Crystal record: Ba2Ru4Ge2AsP (Amm2)

This crystal was derived from SrRu2GeP (I4mm) by replacing 50% of the P by As in an ordered pattern, then replacing Sr by Ba.

The geometry is from r2SCAN (500 eV cutoff) under symmetry constraints. Values from the hybrid HSE06, PBEsol and the machine-learned potential PET-OMAD-S follow a separate relaxation.

Computing times, on virtual CPUs of a shared AMD EPYC server
Method | k-points | One run
r2SCAN | 5×6×6 | 1.7 min on 1 CPU
PBEsol | 5×6×6 | 50 s on 1 CPU
HSE06 | 5×6×6 | 67 s on 8 CPUs
PET-OMAD-S | n/a | under 1 s on 1 CPU
One run is the wall time to compute the 10-atom cell from scratch, at fixed geometry with those k-points, plus any analysis of its bands, orbitals and charges, which differs between methods.

The formation energy's elemental references include orthorhombic P. HSE06 tends to make a metal's bands too wide and its moments too large, so a GGA is often nearer to measurement. The density of states is a broadened average over interpolated bands, and can be 20% or more from the value at the Fermi level itself.

Property | r2SCAN | HSE06 | PBEsol | PET-OMAD-S
Formation energy (eV/atom) | −0.734 | −0.779 | −0.655 | −0.631
Volume per atom (Å³) | 20.92 | 20.59 | 19.98 | 20.09
Bulk modulus (GPa) | n/a | 74 | 77 | 73
Density of states within 0.4 eV of E_F (states/eV per atom) | 0.47 | 0.32 | 0.48 | n/a
Shear modulus (GPa) | n/a | 57 | 52 | 49
Debye temperature from elasticity (K) | n/a | 329 | 314 | 307

It has no band gap in r2SCAN. It has none in HSE06 either.

At 0 K, r2SCAN finds no imaginary vibration at the zone centre.

The crystal is orthorhombic (Amm2). Its primitive cell in fractional coordinates:
a, b, c = 5.992, 5.987, 6.554 Å; α, β, γ = 117.17°, 90°, 90°
As 0.5 0.147 0.294
P 0 0.6643 0.3287
Ge 0 0.3473 0.6945
Ge 0.5 0.8435 0.687
Ba 0 0.0011 0.0022
Ba 0.5 0.5008 0.0017
Ru 0.7539 0.4971 0.4879
Ru 0.2461 0.9908 0.4879
Ru 0.7539 0.9908 0.4879
Ru 0.2461 0.4971 0.4879